Hexagonal PdPtFe6 from first principles

PdPtFe6 was modelled from CoPtNi6 (P-6m2) by replacing Ni by Fe, then replacing Co by Pd.

Method
Our DFT code relaxed the cell in r2SCAN, with our DFT code's soft PAW datasets, plane waves to 500 eV, Gaussian smearing of 0.1 eV. That geometry also served for the hybrid HSE06 (our DFT code) and PBEsol+SOC (VASP). A copy was also relaxed with PBEsol (our DFT code).

Computing times, on virtual CPUs of a shared AMD EPYC server
Method | k-points | One run
r2SCAN (our DFT code) | 9×9×9 | 3.2 min on 1 CPU
r2SCAN (VASP) | 9×9×9 | not given
PBEsol (our DFT code) | 9×9×9 | 2.2 min on 1 CPU
PBEsol+SOC (VASP) | 9×9×9 | not given
LAK (VASP) | 9×9×9 | not given
TM (VASP) | 9×9×9 | not given
HSE06 (our DFT code) | 7×7×7 | 96 s on 12 CPUs
HSEsol (our DFT code) | 7×7×7 | 1.9 min on 12 CPUs
PBEsol+DMFT (w2dynamics) | 10×10×10 | not given
One run is the wall time to compute the 8-atom cell from scratch, at fixed geometry with those k-points, plus any analysis of its bands, orbitals and charges, which differs between methods. DMFT's k-points and times are for primitive cells, which can have fewer atoms, and one run covers its bands and all the iterations of its loop.

r2SCAN tends to overstate a metal's moments. HSE06 tends to make a metal's bands too wide and its moments too large, so a GGA is often nearer to measurement. The density of states is a broadened average over interpolated bands, and can be 20% or more from the value at the Fermi level itself. The spins were started parallel, and another order may lie lower.

Structure
The crystal is hexagonal (P-6m2). Its primitive cell in extended XYZ format, in Å:
8
Lattice="5.2091 0 0 -2.6046 4.5112 0 0 0 4.4796" pbc="T T T"
Pd 0 0 0
Fe 1.294 2.26 0
Fe -1.294 2.26 0
Fe 0 4.502 0
Fe 3.908 0.751 2.24
Fe 1.301 0.751 2.24
Fe 2.605 3.009 2.24
Pt 0 3.008 2.24

Stability
At 0 K, the machine-learned potential MACE-MPA-0 finds no imaginary vibration in a supercell of 64 atoms.

Properties
Method | Formation energy (eV/atom) | Spin moment per atom (μB) | Volume per atom (Å³) | Density of states at E_F (states/eV per atom)
r2SCAN | −0.034 | 2.33 | 13.16 | 0.79
HSE06 | n/a | 2.45 | n/a | 0.42
PBEsol | 0.073 | 0.79 | 11.36 | 1.61
PBEsol+SOC | n/a | 2.14 | n/a | 1.31

It has no band gap in r2SCAN, and the states at the Fermi level are mainly Fe d. It has none in HSE06 or HSEsol either. Dynamical mean-field theory (PBEsol+DMFT in w2dynamics; U = 6.6 eV and J = 0.82 eV on Fe d; U = 5.1 eV and J = 0.7 eV on Pd d) describes the paramagnet at 600 K. Such results depend on U and J. The paramagnet is a metal whose carriers scatter strongly off the large moments of Fe, so no mass enhancement is given. It has unscreened d moments of up to 2.4 μB.